Relaxed structures: Pt2Sn3

In Pt2Sn3, every Sn atom was replaced by Si, Zn or Bi. Each began in the structure of Pt2Sn3, and the atoms and the lattice relaxed within its symmetry.

Pt2Zn3 (P63/mmc), held on the lattice of Pt2Sn3, relaxed in PBEsol:
{"group": "P6_3/mmc", "cell": {"a": 4.355, "c": 13.003}, "sites": [["Pt", "4f", "1/3", "2/3", 0.1459], ["Zn", "2b", 0, 0, 0.25], ["Zn", "4f", "1/3", "2/3", 0.5641]]}
